Relaxed structures: ZrTiSe4

In ZrTiSe4, one Zr atom in 4 was replaced by Na, Mo or Ag. All runs used one cell of 24 atoms, in which the atoms and the lattice relaxed.

Na substituting for Zr in ZrTiSe4 (P2/m), 1 in 4, relaxed in r2SCAN+rVV10 (our DFT code):
{"group": "C2/m", "cell": {"a": 11.552, "b": 14.8, "c": 8.461, "beta": 129.3}, "sites": [["Na", "2a", 0, 0, 0], ["Se", "4i", 0.0456, 0, 0.4009], ["Se", "4i", 0.0556, 0.5, 0.3571], ["Se", "8j", 0.0484, 0.2497, 0.3546], ["Se", "8j", 0.2096, 0.3723, 0.1513], ["Se", "8j", 0.2232, 0.1256, 0.1961], ["Ti", "8j", 0.2483, 0.3716, 0.4925], ["Zr", "2b", 0, 0.5, 0], ["Zr", "4g", 0, 0.2442, 0]]}

Na substituting for Zr in ZrTiSe4 (P2/m), 1 in 4, relaxed in rVV10 (our DFT code):
{"group": "C2/m", "cell": {"a": 11.931, "b": 14.839, "c": 8.735, "beta": 131.58}, "sites": [["Na", "2a", 0, 0, 0], ["Se", "4i", 0.0442, 0.5, 0.3468], ["Se", "4i", 0.0585, 0, 0.3811], ["Se", "8j", 0.0452, 0.2471, 0.3471], ["Se", "8j", 0.216, 0.3745, 0.1661], ["Se", "8j", 0.2295, 0.13, 0.1936], ["Ti", "8j", 0.2487, 0.1244, 0.4945], ["Zr", "2b", 0, 0.5, 0], ["Zr", "4g", 0, 0.2469, 0]]}

Mo substituting for Zr in ZrTiSe4 (P2/m), 1 in 4, spin-polarized, relaxed in r2SCAN+rVV10 (our DFT code):
{"group": "C2/m", "cell": {"a": 12.24, "b": 14.487, "c": 8.778, "beta": 134.2}, "sites": [["Mo", "2a", 0, 0, 0], ["Se", "4i", 0.0417, 0, 0.3341], ["Se", "4i", 0.0495, 0.5, 0.3482], ["Se", "8j", 0.0476, 0.2499, 0.3452], ["Se", "8j", 0.2164, 0.1205, 0.1754], ["Se", "8j", 0.2184, 0.3743, 0.1785], ["Ti", "8j", 0.2442, 0.1234, 0.4911], ["Zr", "2b", 0, 0.5, 0], ["Zr", "4g", 0, 0.2473, 0]]}

Mo substituting for Zr in ZrTiSe4 (P2/m), 1 in 4, spin-polarized, relaxed in rVV10 (our DFT code):
{"group": "C2/m", "cell": {"a": 12.253, "b": 14.624, "c": 8.819, "beta": 134.0}, "sites": [["Mo", "2a", 0, 0, 0], ["Se", "4i", 0.0385, 0, 0.3328], ["Se", "4i", 0.0473, 0.5, 0.3483], ["Se", "8j", 0.0454, 0.2498, 0.3453], ["Se", "8j", 0.2184, 0.1205, 0.174], ["Se", "8j", 0.2207, 0.3744, 0.1784], ["Ti", "8j", 0.2436, 0.1232, 0.4894], ["Zr", "2b", 0, 0.5, 0], ["Zr", "4g", 0, 0.2477, 0]]}

Ag substituting for Zr in ZrTiSe4 (P2/m), 1 in 4, relaxed in r2SCAN+rVV10 (our DFT code):
{"group": "C2/m", "cell": {"a": 12.126, "b": 14.364, "c": 8.815, "beta": 132.88}, "sites": [["Ag", "2a", 0, 0, 0], ["Se", "4i", 0.0502, 0, 0.3713], ["Se", "4i", 0.051, 0.5, 0.344], ["Se", "8j", 0.0476, 0.2515, 0.3458], ["Se", "8j", 0.2144, 0.3713, 0.1661], ["Se", "8j", 0.2206, 0.1174, 0.1893], ["Ti", "8j", 0.2451, 0.1232, 0.5122], ["Zr", "2b", 0, 0.5, 0], ["Zr", "4g", 0, 0.2377, 0]]}

Ag substituting for Zr in ZrTiSe4 (P2/m), 1 in 4, relaxed in rVV10 (our DFT code):
{"group": "C2/m", "cell": {"a": 12.126, "b": 14.54, "c": 8.87, "beta": 132.62}, "sites": [["Ag", "2a", 0, 0, 0], ["Se", "4i", 0.048, 0.5, 0.3433], ["Se", "4i", 0.0486, 0, 0.3711], ["Se", "8j", 0.0448, 0.2507, 0.3447], ["Se", "8j", 0.2163, 0.3714, 0.1665], ["Se", "8j", 0.2259, 0.1197, 0.192], ["Ti", "8j", 0.2455, 0.1232, 0.5111], ["Zr", "2b", 0, 0.5, 0], ["Zr", "4g", 0, 0.2373, 0]]}

Ag substituting for Zr in ZrTiSe4 (P2/m), 1 in 4, relaxed in vdW-DF3-opt1 (Quantum ESPRESSO):
{"group": "C2/m", "cell": {"a": 11.932, "b": 14.219, "c": 8.685, "beta": 132.74}, "sites": [["Ag", "2a", 0, 0, 0], ["Se", "4i", 0.0466, 0.5, 0.3445], ["Se", "4i", 0.0466, 0, 0.3702], ["Se", "8j", 0.0435, 0.2505, 0.3457], ["Se", "8j", 0.218, 0.3715, 0.167], ["Se", "8j", 0.2275, 0.1195, 0.192], ["Ti", "8j", 0.2463, 0.1235, 0.5095], ["Zr", "2b", 0, 0.5, 0], ["Zr", "4g", 0, 0.2383, 0]]}
